Monoclinic LiGaSeS from first principles

LiGaSeS was derived from LiGaS2 (P-3m1; itself made from FeS by substitution) by making a 1 + 1 superlattice of S and Se (11-20) planes.

Method
The geometry is from PBEsol (GPAW, 400 eV cutoff) under symmetry constraints. Single-point runs followed with the hybrid HSE06 (VASP) and revTPSS (VASP). Values from the machine-learned potential PET-OMAD-S+D3(BJ) follow a separate relaxation.

Computing times, on virtual CPUs of a shared server
Method | k-points | One run
PBEsol (GPAW) | 7×4×4 | 41 s on 2 CPUs
revTPSS (VASP) | 7×4×4 | not given
HSE06 (VASP) | 4×2×2 | not given
PET-OMAD-S+D3(BJ) | n/a | under 1 s on 1 CPU
One run is the wall time to compute the 8-atom cell from scratch, at fixed geometry with those k-points, plus any analysis of its bands, orbitals and charges, which differs between methods.

The formation energy's elemental references include the S8 molecule. In PBEsol, the conduction edge lies off the points of symmetry and was only roughly located, which at times puts the electron mass 10% or more off. In PBEsol, the valence edge lies off the points of symmetry and was only roughly located, which at times puts the hole mass 10% or more off.

Structure
{"space_group": "P2/m (No. 10)", "abc_angstrom": [6.208, 3.627, 6.263], "angles": [90, 90.03, 90], "sites": [["Li", "1a", 0, 0, 0], ["Li", "1f", 0, 0.5, 0.5], ["Se", "2m", 0.2615, 0, 0.6665], ["S", "2n", 0.2793, 0.5, 0.1674], ["Ga", "1d", 0.5, 0, 0], ["Ga", "1h", 0.5, 0.5, 0.5]]}

Stability
At 0 K, PBEsol finds no imaginary vibration at the zone centre.

Properties
Band gap (eV): PBEsol gives 0.81, HSE06 gives 1.69, revTPSS gives 0.95
Formation energy (eV/atom): PBEsol gives −0.849, PET-OMAD-S+D3(BJ) gives −0.917
Volume per atom (Å³): PBEsol gives 17.63, PET-OMAD-S+D3(BJ) gives 16.80
Bulk modulus (GPa): PET-OMAD-S+D3(BJ) gives 61
Harmonic-mean electron mass (m_e): PBEsol gives 0.509
Harmonic-mean hole mass (m_e): PBEsol gives 0.43

In PBEsol the gap is indirect; the valence edge is mainly Se p.